Sn5SSe3Te (R3m)

This crystal was modelled from Pb5SSe3Te (R3m; itself made from PbSe by substitution) by replacing Pb by Sn.

The DFT code relaxed the cell in PBEsol, with the DFT code's soft PAW datasets, plane waves to 420 eV, Gaussian smearing of 0.02 eV. A copy was also relaxed with the machine-learned potential PET-OMAD-S and r2SCAN.

Computing times, on virtual CPUs of a shared AMD EPYC server
Method | k-points | One run
PBEsol | 7×7×7 | 1.7 min on 1 CPU
r2SCAN | 7×7×7 | 3 min on 1 CPU
PET-OMAD-S | n/a | under 1 s on 1 CPU
One run is the wall time to compute the 10-atom cell from scratch, at fixed geometry with those k-points, plus any analysis of its bands, orbitals and charges, which differs between methods.

Spin-orbit coupling is left out of the properties listed below, though the crystal holds Te. The formation energy's elemental references include the S8 molecule.

The crystal is trigonal, R3m (No. 160, hexagonal axes), with a = 4.228 Å, c = 51.584 Å. Its sites are S 3a (0, 0, 0.4974); Se 3a (0, 0, 0.3019), 3a (0, 0, 0.1008), 3a (0, 0, 0.7012); Te 3a (0, 0, 0.8982); Sn 3a (0, 0, 0.0018), 3a (0, 0, 0.6025), 3a (0, 0, 0.1943), 3a (0, 0, 0.8007), 3a (0, 0, 0.4012).

Property | PBEsol | PET-OMAD-S | r2SCAN
Band gap (eV) | 0.00 | n/a | 0.29
Formation energy (eV/atom) | −0.416 | −0.412 | −0.377
Volume per atom (Å³) | 26.62 | 26.60 | 28.27
Bulk modulus (GPa) | 55 | 53 | n/a
Shear modulus (GPa) | 32 | 24 | n/a
Debye temperature from elasticity (K) | 251 | 218 | n/a
Highest TO phonon at Γ (cm⁻¹) | 198 | 194 | 204

It has no band gap in PBEsol.

The polar vibrations of monochalcogenides of Ge, Sn or Pb are sensitive to the pseudopotential, the basis and, with a narrow gap or none, the k-mesh. Under one functional, two programs can differ on them by tens of cm⁻¹, and even on whether the cell is stable, so a difference between methods needn't come from the functional. At 0 K, PBEsol finds no imaginary vibration at the zone centre.